Relaxed structures: Mg2GeO4

In Mg2GeO4, every Ge atom was replaced by Si or Sn. Each began in the structure of Mg2GeO4, and the atoms and the lattice relaxed within its symmetry.

Mg2GeO4 (Fd-3m), relaxed in WC (Quantum ESPRESSO):
{"group": "Fd-3m", "origin": 2, "cell": {"a": 8.27}, "sites": [["Ge", "8a", 0.125, 0.125, 0.125], ["Mg", "16d", 0, 0, 0.5], ["O", "32e", 0, 0, 0.25]]}

Mg2SnO4 (Fd-3m), relaxed in WC (Quantum ESPRESSO):
{"group": "Fd-3m", "origin": 2, "cell": {"a": 8.598}, "sites": [["Mg", "16d", 0, 0, 0.5], ["O", "32e", 0.0081, 0.0081, 0.7419], ["Sn", "8a", 0.125, 0.125, 0.125]]}

Mg2SnO4 (Fd-3m), relaxed in revTPSS (VASP):
{"group": "Fd-3m", "origin": 2, "cell": {"a": 8.627}, "sites": [["Mg", "16d", 0, 0, 0.5], ["O", "32e", 0.0086, 0.0086, 0.7414], ["Sn", "8a", 0.125, 0.125, 0.125]]}

Mg2SnO4 (Fd-3m), relaxed in vdW-DF-C09 (SIESTA):
{"group": "Fd-3m", "origin": 2, "cell": {"a": 8.655}, "sites": [["Mg", "16d", 0, 0, 0.5], ["O", "32e", 0.0088, 0.0088, 0.7412], ["Sn", "8a", 0.125, 0.125, 0.125]]}

Mg2SnO4 (Fd-3m), held on the lattice of Mg2GeO4, relaxed in PBEsol (VASP):
{"group": "Fd-3m", "origin": 2, "cell": {"a": 8.26}, "sites": [["Mg", "16d", 0, 0, 0.5], ["O", "32e", 0.0093, 0.0093, 0.7407], ["Sn", "8a", 0.125, 0.125, 0.125]]}

Mg2SnO4 (Fd-3m), held on the lattice of Mg2GeO4, relaxed in vdW-DF-C09 (SIESTA):
{"group": "Fd-3m", "origin": 2, "cell": {"a": 8.324}, "sites": [["Mg", "16d", 0, 0, 0.5], ["O", "32e", 0.0101, 0.0101, 0.7399], ["Sn", "8a", 0.125, 0.125, 0.125]]}
